Relaxed structures: AgGaTe2

In AgGaTe2, every Ag atom was replaced by K or Au. Each began in the structure of AgGaTe2, and the atoms and the lattice relaxed within its symmetry.

AgGaTe2 (I-42d), relaxed in r2SCAN (VASP):
{"group": "I-42d", "cell": {"a": 6.356, "c": 12.137}, "sites": [["Ag", "4a", 0, 0, 0], ["Ga", "4b", 0, 0, 0.5], ["Te", "8d", 0.2312, 0.75, 0.625]]}

AgGaTe2 (I-42d), relaxed in AM05 (VASP):
{"group": "I-42d", "cell": {"a": 6.293, "c": 12.181}, "sites": [["Ag", "4a", 0, 0, 0], ["Ga", "4b", 0, 0, 0.5], ["Te", "8d", 0.2361, 0.75, 0.625]]}

AgGaTe2 (I-42d), relaxed in TM (VASP):
{"group": "I-42d", "cell": {"a": 6.329, "c": 11.972}, "sites": [["Ag", "4a", 0, 0, 0], ["Ga", "4b", 0, 0, 0.5], ["Te", "8d", 0.2323, 0.75, 0.625]]}

KGaTe2 (I-42d), unstable to distortion according to a learned potential, relaxed in r2SCAN (VASP):
{"group": "I-42d", "cell": {"a": 7.878, "c": 9.379}, "sites": [["Ga", "4b", 0, 0, 0.5], ["K", "4a", 0, 0, 0], ["Te", "8d", 0.1636, 0.75, 0.625]]}

KGaTe2 (I-42d), unstable to distortion according to a learned potential, relaxed in PBEsol (GPAW):
{"group": "I-42d", "cell": {"a": 7.849, "c": 9.137}, "sites": [["Ga", "4b", 0, 0, 0.5], ["K", "4a", 0, 0, 0], ["Te", "8d", 0.1664, 0.75, 0.625]]}

KGaTe2 (I-42d), unstable to distortion according to a learned potential, relaxed in AM05 (VASP):
{"group": "I-42d", "cell": {"a": 7.854, "c": 9.525}, "sites": [["Ga", "4b", 0, 0, 0.5], ["K", "4a", 0, 0, 0], ["Te", "8d", 0.1624, 0.75, 0.625]]}

KGaTe2 (I-42d), unstable to distortion according to a learned potential, relaxed in TM (VASP):
{"group": "I-42d", "cell": {"a": 7.899, "c": 8.796}, "sites": [["Ga", "4b", 0, 0, 0.5], ["K", "4a", 0, 0, 0], ["Te", "8d", 0.1664, 0.75, 0.625]]}

AuGaTe2 (I-42d), relaxed in AM05 (VASP):
{"group": "I-42d", "cell": {"a": 6.222, "c": 12.287}, "sites": [["Au", "4a", 0, 0, 0], ["Ga", "4b", 0, 0, 0.5], ["Te", "8d", 0.2439, 0.75, 0.625]]}

AuGaTe2 (I-42d), relaxed in TM (VASP):
{"group": "I-42d", "cell": {"a": 6.235, "c": 12.117}, "sites": [["Au", "4a", 0, 0, 0], ["Ga", "4b", 0, 0, 0.5], ["Te", "8d", 0.2401, 0.75, 0.625]]}

AuGaTe2 (I-42d), relaxed in HSE06 (VASP):
{"group": "I-42d", "cell": {"a": 6.247, "c": 12.275}, "sites": [["Au", "4a", 0, 0, 0], ["Ga", "4b", 0, 0, 0.5], ["Te", "8d", 0.2383, 0.75, 0.625]]}

AuGaTe2 (I-42d), relaxed in LDA (SIESTA):
{"group": "I-42d", "cell": {"a": 6.189, "c": 12.189}, "sites": [["Au", "4a", 0, 0, 0], ["Ga", "4b", 0, 0, 0.5], ["Te", "8d", 0.2424, 0.75, 0.625]]}

KGaTe2 (I-42d), held on the lattice of AgGaTe2, relaxed in r2SCAN (VASP):
{"group": "I-42d", "cell": {"a": 6.356, "c": 12.137}, "sites": [["Ga", "4b", 0, 0, 0.5], ["K", "4a", 0, 0, 0], ["Te", "8d", 0.1827, 0.75, 0.625]]}

KGaTe2 (I-42d), held on the lattice of AgGaTe2, relaxed in PBEsol (GPAW):
{"group": "I-42d", "cell": {"a": 6.263, "c": 12.144}, "sites": [["Ga", "4b", 0, 0, 0.5], ["K", "4a", 0, 0, 0], ["Te", "8d", 0.1868, 0.75, 0.625]]}

KGaTe2 (I-42d), held on the lattice of AgGaTe2, relaxed in AM05 (VASP):
{"group": "I-42d", "cell": {"a": 6.293, "c": 12.182}, "sites": [["Ga", "4b", 0, 0, 0.5], ["K", "4a", 0, 0, 0], ["Te", "8d", 0.1839, 0.75, 0.625]]}

KGaTe2 (I-42d), held on the lattice of AgGaTe2, relaxed in TM (VASP):
{"group": "I-42d", "cell": {"a": 6.329, "c": 11.973}, "sites": [["Ga", "4b", 0, 0, 0.5], ["K", "4a", 0, 0, 0], ["Te", "8d", 0.1835, 0.75, 0.625]]}

KGaTe2 (I-42d), held on the lattice of AgGaTe2, relaxed in HSE06 (VASP):
{"group": "I-42d", "cell": {"a": 6.374, "c": 12.147}, "sites": [["Ga", "4b", 0, 0, 0.5], ["K", "4a", 0, 0, 0], ["Te", "8d", 0.1823, 0.75, 0.625]]}
